Relaxed structures: Fe5Al6

In Fe5Al6, one Fe atom in 15 (8-fold site) was replaced by Mn, Co or Ru. All runs used one cell of 33 atoms, in which the atoms and the lattice relaxed.

Mn substituting for Fe (8-fold site) in Fe5Al6 (C2/m), 1 in 15, spin-polarized, relaxed in PBEsol:
33
Lattice="2.004 2.8845 -5.9693 -2.004 -2.8845 -5.9693 -8.0125 5.7667 0" pbc="T T T"
Al -3.987 4.103 -10.065
Al -4.017 1.494 -9.948
Fe -6.01 2.883 -9.888
Fe -1.969 2.873 -9.858
Fe -8.008 5.743 -8.047
Al -2.009 -1.367 -7.95
Al -1.998 1.367 -7.95
Al -5.968 1.464 -7.896
Al -6.051 4.302 -7.896
Al -6.054 7.166 -7.938
Fe -3.968 2.939 -7.845
Fe 0.001 2.884 -7.768
Al -4.006 -1.194 -5.979
Al -0.001 1.193 -5.979
Al -3.946 1.376 -5.972
Fe -1.894 2.893 -5.955
Fe 1.895 2.875 -5.955
Al -8.074 4.39 -5.972
Al -3.954 4.438 -5.956
Al -4.058 7.097 -5.956
Fe -6.01 2.883 -5.834
Fe 0.001 2.884 -4.213
Al -6.028 4.547 -4.096
Al -1.983 -1.387 -3.983
Al -2.024 1.386 -3.983
Fe -7.913 2.869 -4.029
Fe -4.106 2.897 -4.029
Al -5.998 7.156 -3.979
Fe -0.033 0.011 -3.889
Mn -6.01 2.883 -2.258
Fe -2.007 2.908 -2.078
Al -3.961 1.484 -1.969
Fe -6.048 5.712 -1.876

Co substituting for Fe (8-fold site) in Fe5Al6 (C2/m), 1 in 15, spin-polarized, relaxed in PBEsol:
33
Lattice="1.9906 2.9148 -5.9226 -1.9906 -2.9148 -5.9226 -7.958 5.8267 0" pbc="T T T"
Al -3.978 1.557 -9.88
Al -3.977 4.282 -9.872
Fe -5.969 2.913 -9.779
Fe -1.985 2.92 -9.758
Fe -7.954 5.818 -8.006
Al -1.991 -1.36 -7.892
Al -1.989 1.359 -7.892
Al -5.97 4.447 -7.894
Al -5.969 7.18 -7.892
Fe -7.972 2.902 -7.699
Fe -3.966 2.924 -7.699
Fe 0.001 2.914 -7.672
Al -3.979 -1.234 -5.922
Al 0 1.233 -5.922
Al -3.983 1.276 -5.924
Fe -5.969 2.913 -5.911
Fe -1.976 2.921 -5.93
Fe 1.977 2.908 -5.93
Al -7.955 4.549 -5.924
Al -3.984 4.558 -5.918
Al -3.973 7.097 -5.918
Fe 0.001 2.914 -4.176
Fe -7.958 2.911 -4.143
Fe -3.98 2.915 -4.143
Al -1.99 -1.369 -3.955
Al -1.99 1.368 -3.955
Al -5.97 7.183 -3.958
Al -5.97 4.459 -3.949
Fe -0.005 -0.007 -3.835
Co -5.969 2.913 -2.077
Fe -1.993 2.922 -2.083
Al -3.978 1.561 -1.969
Al -3.977 4.294 -1.971

Co substituting for Fe (8-fold site) in Fe5Al6 (C2/m), 1 in 15, spin-polarized, relaxed in r2SCAN (doubtful):
33
Lattice="1.9806 3.1957 -5.7032 -1.9806 -3.1957 -5.7032 -7.9269 6.3943 0" pbc="T T T"
Al -3.968 1.772 -9.538
Al -3.97 4.709 -9.507
Fe -1.987 3.222 -9.29
Fe -5.945 3.198 -9.247
Fe -0.026 0.004 -7.824
Al -1.979 -1.459 -7.573
Al -1.984 1.46 -7.573
Al -5.942 5.004 -7.576
Al -5.938 7.784 -7.567
Fe -7.927 3.177 -7.395
Fe -3.963 3.218 -7.395
Fe -0.001 3.196 -7.403
Al -3.961 -1.349 -5.707
Al -0.002 1.35 -5.707
Al -3.972 1.361 -5.716
Fe -5.945 3.198 -5.746
Fe -1.979 3.215 -5.708
Al -7.918 5.034 -5.716
Al -3.975 5.087 -5.691
Al -3.953 7.7 -5.691
Fe -5.95 9.572 -5.708
Fe -7.949 3.196 -4.042
Fe -3.94 3.199 -4.042
Fe -0.001 3.196 -4.017
Al -1.986 -1.446 -3.843
Al -1.977 1.447 -3.843
Al -5.939 4.882 -3.804
Al -5.941 7.819 -3.835
Fe -7.922 6.369 -3.587
Co -5.945 3.198 -2.057
Fe -1.956 3.193 -2.121
Al -3.971 1.807 -1.863
Al -3.967 4.587 -1.873

Ru substituting for Fe (8-fold site) in Fe5Al6 (C2/m), 1 in 15, spin-polarized, relaxed in PBEsol:
33
Lattice="1.9967 2.9475 -5.9226 -1.9967 -2.9475 -5.9226 -7.9862 5.8947 0" pbc="T T T"
Fe 0.002 0.005 -11.827
Al -3.986 1.574 -9.868
Al -3.988 4.259 -9.926
Fe -5.99 2.947 -9.758
Fe -1.989 2.938 -9.764
Fe -0.007 0.001 -8.017
Al -2.002 -1.378 -7.891
Al -1.992 1.378 -7.891
Al -6.026 4.485 -7.878
Al -6.029 7.303 -7.891
Fe -3.975 2.943 -7.66
Fe 0 2.947 -7.666
Fe -8.004 2.952 -7.66
Al -3.992 -1.261 -5.925
Al -3.979 1.248 -5.927
Al -0.001 1.261 -5.925
Fe -5.99 2.947 -5.891
Fe -1.999 2.943 -5.904
Al -8 4.646 -5.927
Al -3.98 4.624 -5.899
Al -4.006 7.165 -5.899
Fe -3.977 2.938 -4.185
Fe 0 2.947 -4.176
Fe -8.002 2.956 -4.185
Al -2 -1.362 -3.951
Al -1.993 1.362 -3.951
Al -5.994 4.583 -4.004
Al -5.997 7.268 -3.946
Fe -0.007 0.009 -3.842
Ru -5.99 2.947 -2.116
Fe -1.989 2.946 -2.095
Al -3.953 1.539 -1.969
Al -3.957 4.357 -1.955

Ru substituting for Fe (8-fold site) in Fe5Al6 (C2/m), 1 in 15, spin-polarized, relaxed in r2SCAN (doubtful):
33
Lattice="1.9942 3.213 -5.7111 -1.9942 -3.213 -5.7111 -7.9814 6.4291 0" pbc="T T T"
Al -3.992 4.664 -9.583
Al -3.983 1.778 -9.541
Fe -1.984 3.227 -9.31
Fe -5.986 3.215 -9.244
Fe -0.046 0.003 -7.829
Al -1.996 -1.474 -7.581
Al -1.994 1.475 -7.581
Al -6.025 5.006 -7.562
Al -6.023 7.859 -7.579
Fe -7.989 3.178 -7.41
Fe -0.001 3.213 -7.413
Fe -3.982 3.252 -7.41
Al -3.982 -1.36 -5.712
Al -3.971 1.372 -5.722
Al -0.007 1.361 -5.712
Fe -5.986 3.215 -5.729
Fe -1.982 3.227 -5.704
Fe 1.981 3.2 -5.704
Al -8.001 5.058 -5.722
Al -3.977 5.099 -5.686
Al -4.006 7.757 -5.686
Fe -8.03 3.209 -4.053
Fe -3.942 3.221 -4.053
Fe -0.001 3.213 -4.016
Al -5.985 4.979 -3.872
Al -2.004 -1.456 -3.842
Al -1.986 1.457 -3.842
Al -5.994 7.865 -3.83
Fe -0.011 -0.013 -3.599
Ru -5.986 3.215 -2.098
Fe -1.95 3.211 -2.118
Al -3.954 1.784 -1.868
Al -3.952 4.637 -1.851
